Computed properties of CaAcGaO4 (I4mm)

CaAcGaO4 was derived from SrAcAlO4 (I4mm) by replacing Al by Ga, then replacing Sr by Ca.

How was it computed?
We optimised the atoms and lattice with plane-wave r2SCAN in our DFT code, keeping the symmetry. We then ran the hybrid HSE06 (VASP) and the hybrid HISS+SOC (our DFT code) on the result. For comparison we relaxed it with PBEsol (our DFT code).

Computing times, on virtual CPUs of a shared AMD EPYC server
Method | k-points | One run
r2SCAN (our DFT code) | 6×6×6 | 43 s on 1 CPU
PBEsol (our DFT code) | 6×6×6 | 34 s on 1 CPU
r2SCAN+D3(BJ) (our DFT code) | 6×6×6 | 26 s on 1 CPU
TASK (VASP) | 6×6×6 | not given
HSE06 (VASP) | 4×4×4 | not given
HISS+SOC (our DFT code) | 4×4×4 | 8.3 min on 4 CPUs
HSE06+BSE (VASP) | 6×6×6 | not given
One run is the wall time to compute the 7-atom cell from scratch, at fixed geometry with those k-points, plus any analysis of its bands, orbitals and charges, which differs between methods. The time of a method with +BSE in its name includes its semilocal bands and screening, but not the run whose gap it borrows.

HISS is a doubly range-separated hybrid on PBE, with exact exchange only at middle range.

What does the calculation predict?
Band gap (eV): r2SCAN gives 3.87, HSE06 gives 4.87, PBEsol gives 3.33, HISS+SOC gives 5.45
Formation energy (eV/atom): r2SCAN gives −2.977, PBEsol gives −2.785
Volume per atom (Å³): r2SCAN gives 13.40, PBEsol gives 13.22
Mean static permittivity: r2SCAN gives 31.6, PBEsol gives 42.9
Bulk modulus (GPa): PBEsol gives 148
Harmonic-mean electron mass (m_e): r2SCAN gives 0.562, PBEsol gives 0.557
Mean electronic permittivity: r2SCAN gives 4.05, PBEsol gives 4.45
Shear modulus (GPa): PBEsol gives 65

In r2SCAN the gap is indirect; the valence edge is mainly O p; the conduction edge is mainly Ac d. Excitons were added by the Bethe-Salpeter equation (HSE06+BSE, in VASP), on PBEsol bands moved rigidly to the gap of HSE06. The equation's k-mesh and limited bands can put its refractive index 5% off, or 10% near the absorption edge. HSE06's gap is often 1 to 3 eV too narrow in a wide-gap crystal, and about 1 eV in a thin film, which puts the excitons too low by as much, and an index up to 15% too high. In HSE06+BSE, the mean refractive index at 589 nm is 2.13.

What is known of its stability?
At 0 K, r2SCAN finds no imaginary vibration at the zone centre, though the machine-learned potential MACE-MPA-0 finds it unstable, with imaginary vibration in a supercell of 28 atoms (down to 57i cm⁻¹).

Where are the atoms?
The crystal is tetragonal (I4mm). Its primitive cell in extended XYZ format, in Å:
7
Lattice="0 -3.7989 0 -3.7989 0 0 1.8995 -1.8995 -6.4995" pbc="T T T"
O -1.899 -1.899 -4.192
O 0 -3.799 -6.175
O -1.899 -3.799 -1.833
O 0 -1.899 -1.833
Ga -1.899 -1.899 -1.561
Ca 0 -3.799 -0.006
Ac 0 -3.799 -3.711